Trigonal Sn2GeTe6 from first principles

This crystal was derived from Sn2GeSe6 (P-3m1; itself made from SnSe2 by substitution) by replacing Se by Te.

Method
The geometry is from r2SCAN+rVV10 (VASP, 500 eV cutoff) under symmetry constraints. Single-point runs followed with TPSS (VASP). Values from rev-vdW-DF2 (VASP) and LDA (GPAW) follow a separate relaxation.

Computing times, on virtual CPUs of a shared AMD EPYC server
Method | k-points | One run
r2SCAN+rVV10 (VASP) | 9×9×2 | not given
rev-vdW-DF2 (VASP) | 9×9×2 | not given
LDA (GPAW) | 9×9×2 | 2.4 min on 2 CPUs
TPSS (VASP) | 9×9×2 | not given
HSE06 (VASP) | 5×5×1 | not given
sX-LDA (VASP) | 5×5×1 | not given
One run is the wall time to compute the 9-atom cell from scratch, at fixed geometry with those k-points, plus any analysis of its bands, orbitals and charges, which differs between methods.

The cell's proportions changed by 25% as it relaxed. A machine-learned potential finds that this structure, once disturbed, distorts and gains at least 10 meV per atom. The density of states is a broadened average over interpolated bands, and can be 20% or more from the value at the Fermi level itself.

Structure
data_Sn2GeTe6
_symmetry_space_group_name_H-M 'P-3m1'
_symmetry_Int_Tables_number 164
_cell_length_a 4.225
_cell_length_b 4.225
_cell_length_c 17.506
_cell_angle_alpha 90
_cell_angle_beta 90
_cell_angle_gamma 120
loop_
_atom_site_label
_atom_site_fract_x
_atom_site_fract_y
_atom_site_fract_z
Ge1 0 0 0
Te1 0.3333 0.6667 0.0901
Te2 0.6667 0.3333 0.2147
Te3 0.3333 0.6667 0.4168
Sn1 0 0 0.3197

Properties
Property | r2SCAN+rVV10 | rev-vdW-DF2 | TPSS | LDA
Formation energy (eV/atom) | −0.073 | −0.081 | n/a | −0.086
Volume per atom (Å³) | 30.07 | 30.25 | n/a | 28.23
Density of states at E_F (states/eV per atom) | 0.52 | 0.60 | 0.60 | 0.56

It has no band gap in r2SCAN+rVV10, and the states at the Fermi level are mainly Te p.

Stability
At 0 K, rev-vdW-DF2 finds it unstable, with imaginary vibration at the zone centre (down to 36i cm⁻¹).